Relaxed structures: SrHg

The outermost plane of Sr on both faces of a (110) film of SrHg was replaced by Ba, La or Lu. The film has 6 atoms in its cell. They relaxed, at the in-plane lattice that an earlier step gave it.

A (110) film of SrHg, about 8 Å thick, relaxed in PBE (GPAW):
6
Lattice="4.0049 0 0 0 5.6638 0 0 0 18.6834" pbc="T T F"
Sr 0 2.832 6.49
Hg 2.002 0 6.61
Sr 0 0 9.342
Hg 2.002 2.832 9.342
Hg 2.002 0 12.073
Sr 0 2.832 12.194

A (110) film of SrHg, about 8 Å thick, with Ba for the outermost Sr, relaxed in PBE (GPAW):
6
Lattice="4.0049 0 0 0 5.6638 0 0 0 18.6532" pbc="T T F"
Ba 0 2.832 6.235
Hg 2.002 0 6.643
Sr 0 0 9.327
Hg 2.002 2.832 9.327
Hg 2.002 0 12.01
Ba 0 2.832 12.418

A (110) film of SrHg, about 8 Å thick, with Lu for the outermost Sr, relaxed in PBE (GPAW):
6
Lattice="4.0049 0 0 0 5.6638 0 0 0 18.6532" pbc="T T F"
Hg 2.002 0 6.614
Lu 0 2.832 6.935
Sr 0 0 9.327
Hg 2.002 2.832 9.327
Lu 0 2.832 11.718
Hg 2.002 0 12.039
